Magnetic moments of NbCrAl (Amm2)

The starting structure is Materials Project mp-1220482.

Method
VASP relaxed the atoms and the lattice in PBE, with PBE PAW potentials (Al, Cr_pv, Nb_pv), a 520 eV cutoff, Gaussian smearing of 0.1 eV and 3×6×6 k-points along the computed cell's own vectors. The spins are collinear and spin–orbit coupling is left out, so no moment has an orbital part. An atom's moment is the part within a sphere round it, so the atoms' moments needn't add up to the cell's.

Computing times, on virtual CPUs of a shared server
Method | k-points | Work | Runs | Total CPU time
PBE (VASP) | 3×6×6 | 1 cell of 12 atoms, relaxed | 5 | 5.1 h
A total includes any relaxation, mostly from another method's geometry, and further runs for band edges, spin states, other properties or references, whose cells and meshes can differ.

The PBE formation energy is against the pure elements, each relaxed by the same method, and has no fitted corrections. In a test on known compounds, such values lay typically 0.05 eV per atom from measured enthalpies, and over 0.18 in one case of ten. It doesn't show whether the crystal is stable against other compounds.

Structure
The crystal is orthorhombic (Amm2). Its 12-atom cell in POSCAR format:
NbCrAl
1.0
8.3514 0 0
0 2.4915 4.2975
0 -2.4915 4.2975
Al Cr Nb
4 4 4
Direct
0.2446 0.9947 0.9947
0.7554 0.9947 0.9947
0.5 0.8354 0.3445
0.5 0.3445 0.8354
0.5 0.8352 0.8352
0 0.1702 0.6445
0 0.6445 0.1702
0 0.1696 0.1696
0.3085 0.337 0.337
0.1816 0.6685 0.6685
0.8184 0.6685 0.6685
0.6915 0.337 0.337

Spin moments in μB, in the same order of atoms:
PBE: 0.00 0.00 0.00 0.00 0.00 0.00 0.00 0.00 0.00 0.00 0.00 0.00

Results
Property | Method and value
Net spin moment of the 12-atom cell | PBE gives 0.00 μB
Formation energy | PBE gives −0.186 eV/atom
Volume | PBE gives 14.90 Å³ per atom

In PBE the state given has no atom with a moment of 0.1 μB or more, and no gap or one of under 0.1 eV. Its spins started with sizes of 3 μB on Cr. The crystal was first relaxed from a start with parallel spins, and two other patterns of signs were then tried at that geometry. Both ended with much the same moments as the first. An order that wasn't tried may lie lower. The relaxation kept the symmetry of the atoms and their starting spins. Any distortions of under 0.02 Å were then averaged out.